Computed properties of Zr4Ta4AgAu3 (I4mm)

Zr4Ta4AgAu3 was built from ZrTaAg (P4/nmm) by replacing 75% of the Ag by Au in an ordered pattern.

How was it computed?
The DFT code relaxed the cell in r2SCAN, with the DFT code's soft PAW datasets, plane waves to 500 eV, Gaussian smearing of 0.1 eV. A copy was also relaxed with the hybrid HSE06 and PBEsol.

Computing times, on virtual CPUs of a shared AMD EPYC server
Method | k-points | One run
r2SCAN | 7×7×7 | 2.4 min on 1 CPU
PBEsol | 7×7×7 | 95 s on 1 CPU
HSE06 | 7×7×7 | 63 s on 16 CPUs
One run is the wall time to compute the 12-atom cell from scratch, at fixed geometry with those k-points, plus any analysis of its bands, orbitals and charges, which differs between methods.

HSE06 tends to make a metal's bands too wide and its moments too large, so a GGA is often nearer to measurement. The density of states is a broadened average over interpolated bands, and can be 20% or more from the value at the Fermi level itself.

Where are the atoms?
The crystal is tetragonal (I4mm). Its primitive cell in extended XYZ format, in Å:
12
Lattice="-3.4665 3.4665 0 -3.4665 -3.4665 0 3.4665 0 9.5755" pbc="T T T"
Zr -5.2 0 2.316
Zr -1.733 0 2.316
Zr 0 1.733 7.25
Zr 0 -1.733 7.308
Au 1.733 0 8.777
Au -1.733 0 8.777
Au -3.467 -1.733 0.825
Ag -3.467 1.733 0.729
Ta 1.733 0 5.506
Ta -1.733 0 5.506
Ta -3.467 -1.733 4.082
Ta -3.467 1.733 4.06

What does the calculation predict?
Property | Method and value
Formation energy (eV/atom) | r2SCAN gives −0.277, HSE06 gives −0.268, PBEsol gives −0.279
Volume per atom (Å³) | r2SCAN gives 19.18, HSE06 gives 19.19, PBEsol gives 18.65
Bulk modulus (GPa) | PBEsol gives 160
Density of states within 0.4 eV of E_F (states/eV per atom) | r2SCAN gives 0.79, HSE06 gives 0.66, PBEsol gives 0.82

It has no band gap in r2SCAN, and the states at the Fermi level are mainly Ta d and Zr d. It has none in HSE06 either.

What is known of its stability?
At 0 K, r2SCAN finds no imaginary vibration at the zone centre. Its r2SCAN energy of mixing from ZrTaAg and ZrTaAu in the P4/nmm structure is −4 meV/atom.